Relaxed structures: ScIn2GaO6

Biaxial strain was applied to ScIn2GaO6 in the (0001) plane. Positive strain is tensile. The atoms and the rest of the lattice relaxed, so that the only stress is the imposed one.

ScIn2GaO6 (R3), -3% biaxial strain in the (0001) plane, relaxed in PBE (VASP):
{"group": "R3", "cell": {"a": 5.229, "c": 14.781}, "sites": [["Ga", "3a", 0, 0, 0.3502], ["In", "3a", 0, 0, 0.1397], ["In", "3a", 0, 0, 0.6438], ["O", "9b", 0.0452, 0.7018, 0.4169], ["O", "9b", 0.0517, 0.3616, 0.9207], ["Sc", "3a", 0, 0, 0.8534]]}

ScIn2GaO6 (R3), -1.5% biaxial strain in the (0001) plane, relaxed in PBE (VASP):
{"group": "R3", "cell": {"a": 5.31, "c": 14.574}, "sites": [["Ga", "3a", 0, 0, 0.6488], ["In", "3a", 0, 0, 0.3577], ["In", "3a", 0, 0, 0.8613], ["O", "9b", 0.0109, 0.6322, 0.9163], ["O", "9b", 0.0226, 0.3042, 0.746], ["Sc", "3a", 0, 0, 0.1456]]}

ScIn2GaO6 (R3), +1.5% biaxial strain in the (0001) plane, relaxed in PBE (VASP):
{"group": "R3", "cell": {"a": 5.472, "c": 14.187}, "sites": [["Ga", "3a", 0, 0, 0.647], ["In", "3a", 0, 0, 0.3604], ["In", "3a", 0, 0, 0.8628], ["O", "9b", 0.0123, 0.6339, 0.9159], ["O", "9b", 0.0211, 0.303, 0.7461], ["Sc", "3a", 0, 0, 0.1438]]}

ScIn2GaO6 (R3), +3% biaxial strain in the (0001) plane, relaxed in PBE (VASP):
{"group": "R3", "cell": {"a": 5.553, "c": 14.009}, "sites": [["Ga", "3a", 0, 0, 0.6461], ["In", "3a", 0, 0, 0.3617], ["In", "3a", 0, 0, 0.8634], ["O", "9b", 0.0128, 0.6348, 0.9157], ["O", "9b", 0.0204, 0.3026, 0.7462], ["Sc", "3a", 0, 0, 0.143]]}

ScIn2GaO6 (R3), +3% biaxial strain in the (0001) plane, other dimensions held, relaxed in PBE (VASP):
{"group": "R3", "cell": {"a": 5.553, "c": 14.377}, "sites": [["Ga", "3a", 0, 0, 0.6465], ["In", "3a", 0, 0, 0.3594], ["In", "3a", 0, 0, 0.8615], ["O", "9b", 0.0128, 0.6354, 0.9164], ["O", "9b", 0.0202, 0.3034, 0.7467], ["Sc", "3a", 0, 0, 0.1434]]}
